Relaxed structures: Si3C2Ge

A uniaxial stress strained Si3C2Ge along [100]. Positive strain is tensile. Indices refer to the conventional cell of the ordered crystal (Imm2). The atoms and the rest of the lattice relaxed, so that the only stress is the imposed one.

Si3C2Ge (Imm2), -1.6% uniaxial strain along [100], relaxed in PBEsol (VASP):
{"group": "Imm2", "cell": {"a": 3.153, "b": 10.208, "c": 4.835}, "sites": [["C", "4d", 0, 0.3246, 0.0053], ["Ge", "2a", 0, 0, 0.0178], ["Si", "2b", 0, 0.5, 0.1542], ["Si", "4d", 0, 0.1921, 0.2836]]}

Si3C2Ge (Imm2), -0.8% uniaxial strain along [100], relaxed in PBEsol (VASP):
{"group": "Imm2", "cell": {"a": 3.179, "b": 10.158, "c": 4.828}, "sites": [["C", "4d", 0, 0.3251, 0.0043], ["Ge", "2a", 0, 0, 0.0151], ["Si", "2b", 0, 0.5, 0.1594], ["Si", "4d", 0, 0.1919, 0.2835]]}

Si3C2Ge (Imm2), +0.8% uniaxial strain along [100], relaxed in PBEsol (VASP):
{"group": "Imm2", "cell": {"a": 3.23, "b": 10.118, "c": 4.808}, "sites": [["C", "4d", 0, 0.3255, 0.0029], ["Ge", "2a", 0, 0, 0.0122], ["Si", "2b", 0, 0.5, 0.1644], ["Si", "4d", 0, 0.1916, 0.2837]]}

Si3C2Ge (Imm2), +1.6% uniaxial strain along [100], relaxed in PBEsol (VASP):
{"group": "Imm2", "cell": {"a": 3.256, "b": 10.107, "c": 4.799}, "sites": [["C", "4d", 0, 0.3256, 0.9975], ["Ge", "2a", 0, 0, 0.9886], ["Si", "2b", 0, 0.5, 0.8344], ["Si", "4d", 0, 0.1915, 0.716]]}

Si3C2Ge (Imm2), +1.6% uniaxial strain along [100], other dimensions held, relaxed in PBEsol (VASP):
{"group": "Imm2", "cell": {"a": 3.256, "b": 10.132, "c": 4.817}, "sites": [["C", "4d", 0, 0.3256, 0.0027], ["Ge", "2a", 0, 0, 0.0114], ["Si", "2b", 0, 0.5, 0.1656], ["Si", "4d", 0, 0.1915, 0.2838]]}
